Tetragonal K2Au4AsP from first principles

K2Au4AsP was modelled from KAu2P (I-42d) by making a 1 + 1 superlattice of P and As (110) planes.

How was it computed?
Structure relaxed by r2SCAN in the program VASP. Also run on that structure: the hybrid HSE03 (VASP). Relaxed separately: PBEsol (VASP) and the machine-learned potential PET-OMat-S.

Computing times, on virtual CPUs of a shared Intel Xeon server
Method | k-points | One run
r2SCAN (VASP) | 5×5×5 | not given
r2SCAN (GPAW) | 5×5×5 | 11 min on 4 CPUs
PBEsol (VASP) | 5×5×5 | not given
SCAN (GPAW) | 5×5×5 | 11 min on 4 CPUs
TASK (VASP) | 5×5×5 | not given
HSE06 (VASP) | 3×3×3 | not given
HSE03 (VASP) | 3×3×3 | not given
PET-OMat-S | n/a | under 1 s on 1 CPU
One run is the wall time to compute the 8-atom cell from scratch, at fixed geometry with those k-points, plus any analysis of its bands, orbitals and charges, which differs between methods. Semilocal runs correct the energies, forces and stresses of HSE06 (VASP) for a coarse k-mesh, and a single run's time leaves them out.

A machine-learned potential finds that this structure, once disturbed, distorts and gains at least 10 meV per atom. The formation energy's elemental references include orthorhombic P. HSE03 is the screened hybrid HSE with about the range that was first printed for it, which is shorter than HSE06's.

Where are the atoms?
data_K2Au4AsP
_symmetry_space_group_name_H-M 'I-4'
_symmetry_Int_Tables_number 82
_cell_length_a 5.752
_cell_length_b 5.752
_cell_length_c 15.138
_cell_angle_alpha 90
_cell_angle_beta 90
_cell_angle_gamma 90
loop_
_atom_site_label
_atom_site_fract_x
_atom_site_fract_y
_atom_site_fract_z
As1 0.5 0 0.25
P1 0 0 0.5
K1 0 0.5 0.25
K2 0 0 0
Au1 0.2498 0.0353 0.3802

What does the calculation predict?
Property | r2SCAN | HSE03 | PBEsol | PET-OMat-S
Band gap (eV) | 0.96 | 1.25 | 0.49 | n/a
Formation energy (eV/atom) | −0.387 | n/a | −0.270 | −0.377
Volume per atom (Å³) | 31.30 | n/a | 30.64 | 33.09
Harmonic-mean electron mass (m_e) | 0.322 | n/a | 0.294 | n/a
Harmonic-mean hole mass (m_e) | 0.30 | n/a | 0.18 | n/a

In r2SCAN the gap is indirect; the valence edge is mainly Au d and Au s.

What is known of its stability?
At 0 K, PET-OMat-S finds it unstable, with imaginary vibration at the zone centre (down to 26i cm⁻¹). The hybrid HSE06 in the program VASP relaxes the crystal into a higher symmetry, or very nearly so.